NbCo4Ag5 (P4/mmm)

This crystal was derived from NbCo4Al5 (P4/mmm) by replacing Al by Ag.

How was it computed?
Structure relaxed by PBEsol in the program GPAW. Also run on that structure: r2SCAN (VASP) and OFR2 (VASP). Relaxed separately: the machine-learned potential PET-OMat-S.

Computing times, on virtual CPUs of a shared Intel Xeon server
Method | k-points | One run
PBEsol (GPAW) | 11×11×2 | 4.7 min on 8 CPUs
r2SCAN (VASP) | 11×11×2 | not given
OFR2 (VASP) | 11×11×2 | not given
PET-OMat-S | n/a | under 1 s on 1 CPU
PBEsol+DMFT (w2dynamics) | 14×14×2 | not given
One run is the wall time to compute the 10-atom cell from scratch, at fixed geometry with those k-points, plus any analysis of its bands, orbitals and charges, which differs between methods. DMFT's k-points and times are for primitive cells, which can have fewer atoms, and one run covers its bands and all the iterations of its loop.

The cell's proportions changed by 39% as it relaxed. A machine-learned potential finds that this structure, once disturbed, distorts and gains at least 18 meV per atom. OFR2 is an orbital-free form of r2SCAN, made for metals, which takes the density's Laplacian in place of the kinetic energy density. The density of states is a broadened average over interpolated bands, and can be 20% or more from the value at the Fermi level itself. The spins were started parallel, and another order may lie lower.

Where are the atoms?
Tetragonal, P4/mmm (No. 123), with a = 2.674 Å, c = 20.050 Å
Ag 1d (1/2, 1/2, 1/2), 2h (1/2, 1/2, 0.1139), 2h (1/2, 1/2, 0.3073)
Co 2g (0, 0, 0.2110), 2g (0, 0, 0.4036)
Nb 1a (0, 0, 0)

What is known of its stability?
At 0 K, PET-OMat-S finds no imaginary vibration at the zone centre. In PBEsol it is unstable against its elements.

What does the calculation predict?
Property | Method and value
Formation energy (eV/atom) | PBEsol gives 0.425, PET-OMat-S gives 0.424
Spin moment per atom (μB) | PBEsol gives 0.69, r2SCAN gives 0.74, OFR2 gives 0.71
Volume per atom (Å³) | PBEsol gives 14.34, PET-OMat-S gives 15.15
Bulk modulus (GPa) | PET-OMat-S gives 126
Density of states at E_F (states/eV per atom) | PBEsol gives 1.10, r2SCAN gives 0.51, OFR2 gives 0.66

It has no band gap in PBEsol, and the states at the Fermi level are mainly Co d. Dynamical mean-field theory (PBEsol+DMFT in w2dynamics; U = 7.3 eV and J = 0.88 eV on Co d; U = 3 eV and J = 0.48 eV on Nb d) describes the paramagnet at 600 K. Such results depend on U and J. The paramagnet is a metal whose quasiparticles are damped, so its mass enhancement is rough. It has a mass enhancement of 9.8 and unscreened d moments of up to 1.7 μB.